Monoclinic Sr2ZrNbO6 from first principles

This crystal was built from Sr2RuSnO6 (C2/m; itself made from SrRuO3 by substitution) by replacing Ru by Zr, then replacing Sn by Nb.

How was it computed?
GPAW relaxed the cell in PBE, with GPAW's PBE PAW data sets, plane waves to 800 eV, Gaussian smearing of 0.1 eV. A copy was also relaxed with the machine-learned potential SevenNet-0.

Computing times, on virtual CPUs of a shared server
Method | k-points | One run
PBE (GPAW) | 6×6×6 | 3.7 min on 6 CPUs
SevenNet-0 | n/a | under 1 s on 1 CPU
One run is the wall time to compute the 10-atom cell from scratch, at fixed geometry with those k-points, plus any analysis of its bands, orbitals and charges, which differs between methods.

The density of states is a broadened average over interpolated bands, and can be 20% or more from the value at the Fermi level itself.

Where are the atoms?
{"space_group": "C2/m (No. 12)", "abc_angstrom": [9.999, 5.79, 5.815], "angles": [90, 125.43, 90], "sites": [["O", "8j", 0.4672, 0.246, 0.2126], ["O", "4i", 0.2549, 0, 0.6933], ["Sr", "4i", 0.2495, 0, 0.2436], ["Zr", "2c", 0, 0, 0.5], ["Nb", "2b", 0, 0.5, 0]]}

What is known of its stability?
At 0 K, SevenNet-0 finds it unstable, with imaginary vibration in a supercell of 80 atoms (down to 45i cm⁻¹).

What does the calculation predict?
Method | Formation energy (eV/atom) | Volume per atom (Å³) | Bulk modulus (GPa) | Density of states at E_F (states/eV per atom)
PBE | −3.047 | 13.72 | n/a | 0.24
SevenNet-0 | −3.004 | 13.97 | 150 | n/a

It has no band gap in PBE, and the states at the Fermi level are mainly Nb d and Zr d.